Relaxed structures: Mg2Zn3Se4Te

In Mg2Zn3Se4Te, every Mg atom was replaced by Be, Ca or Hg. Each began in the structure of Mg2Zn3Se4Te, and the atoms and the lattice relaxed within its symmetry.

Mg2Zn3Se4Te (R3m), relaxed in r2SCAN:
{"group": "R3m", "cell": {"a": 4.14, "c": 51.318}, "sites": [["Mg", "3a", 0, 0, 0.194], ["Mg", "3a", 0, 0, 0.6055], ["Se", "3a", 0, 0, 0.1438], ["Se", "3a", 0, 0, 0.352], ["Se", "3a", 0, 0, 0.7478], ["Se", "3a", 0, 0, 0.9561], ["Te", "3a", 0, 0, 0.5514], ["Zn", "3a", 0, 0, 0.0039], ["Zn", "3a", 0, 0, 0.3998], ["Zn", "3a", 0, 0, 0.7955]]}

Mg2Zn3Se4Te (R3m), relaxed in PBEsol:
{"group": "R3m", "cell": {"a": 4.113, "c": 51.2}, "sites": [["Mg", "3a", 0, 0, 0.3944], ["Mg", "3a", 0, 0, 0.8064], ["Se", "3a", 0, 0, 0.0434], ["Se", "3a", 0, 0, 0.2523], ["Se", "3a", 0, 0, 0.6478], ["Se", "3a", 0, 0, 0.8566], ["Te", "3a", 0, 0, 0.4484], ["Zn", "3a", 0, 0, 0.2047], ["Zn", "3a", 0, 0, 0.6002], ["Zn", "3a", 0, 0, 0.9958]]}

Be2Zn3Se4Te (R3m), relaxed in PBEsol:
{"group": "R3m", "cell": {"a": 3.912, "c": 47.997}, "sites": [["Be", "3a", 0, 0, 0.3994], ["Be", "3a", 0, 0, 0.8009], ["Se", "3a", 0, 0, 0.0529], ["Se", "3a", 0, 0, 0.2488], ["Se", "3a", 0, 0, 0.6507], ["Se", "3a", 0, 0, 0.8469], ["Te", "3a", 0, 0, 0.4501], ["Zn", "3a", 0, 0, 0.0021], ["Zn", "3a", 0, 0, 0.1982], ["Zn", "3a", 0, 0, 0.6001]]}

Ca2Zn3Se4Te (R3m), unstable to distortion according to a learned potential, relaxed in PBEsol:
{"group": "R3m", "cell": {"a": 4.177, "c": 54.757}, "sites": [["Ca", "3a", 0, 0, 0.1895], ["Ca", "3a", 0, 0, 0.6075], ["Se", "3a", 0, 0, 0.1374], ["Se", "3a", 0, 0, 0.3549], ["Se", "3a", 0, 0, 0.7458], ["Se", "3a", 0, 0, 0.9641], ["Te", "3a", 0, 0, 0.5527], ["Zn", "3a", 0, 0, 0.0085], ["Zn", "3a", 0, 0, 0.3994], ["Zn", "3a", 0, 0, 0.7902]]}

Hg2Zn3Se4Te (R3m), relaxed in r2SCAN:
{"group": "R3m", "cell": {"a": 4.185, "c": 52.17}, "sites": [["Hg", "3a", 0, 0, 0.3951], ["Hg", "3a", 0, 0, 0.8079], ["Se", "3a", 0, 0, 0.0411], ["Se", "3a", 0, 0, 0.2525], ["Se", "3a", 0, 0, 0.647], ["Se", "3a", 0, 0, 0.8582], ["Te", "3a", 0, 0, 0.4485], ["Zn", "3a", 0, 0, 0.2055], ["Zn", "3a", 0, 0, 0.6], ["Zn", "3a", 0, 0, 0.9943]]}

Hg2Zn3Se4Te (R3m), relaxed in PBEsol:
{"group": "R3m", "cell": {"a": 4.159, "c": 51.762}, "sites": [["Hg", "3a", 0, 0, 0.1922], ["Hg", "3a", 0, 0, 0.605], ["Se", "3a", 0, 0, 0.1419], ["Se", "3a", 0, 0, 0.3529], ["Se", "3a", 0, 0, 0.7475], ["Se", "3a", 0, 0, 0.9587], ["Te", "3a", 0, 0, 0.5515], ["Zn", "3a", 0, 0, 0.0057], ["Zn", "3a", 0, 0, 0.4], ["Zn", "3a", 0, 0, 0.7946]]}
